Relaxed structures: CaHg2As2

In CaHg2As2, every As atom was replaced by P or Sb. Each began in the structure of CaHg2As2, and the atoms and the lattice relaxed within its symmetry.

CaHg2As2 (I4/mmm), unstable to distortion according to a learned potential, relaxed in PBE+D3(BJ) (VASP):
{"group": "I4/mmm", "cell": {"a": 4.066, "c": 15.158}, "sites": [["As", "4e", 0, 0, 0.4208], ["Ca", "2a", 0, 0, 0], ["Hg", "4d", 0, 0.5, 0.25]]}

CaHg2P2 (I4/mmm), held on the lattice of CaHg2As2, relaxed in PBE+D3(BJ) (VASP):
{"group": "I4/mmm", "cell": {"a": 4.066, "c": 15.163}, "sites": [["Ca", "2a", 0, 0, 0], ["Hg", "4d", 0, 0.5, 0.25], ["P", "4e", 0, 0, 0.4301]]}
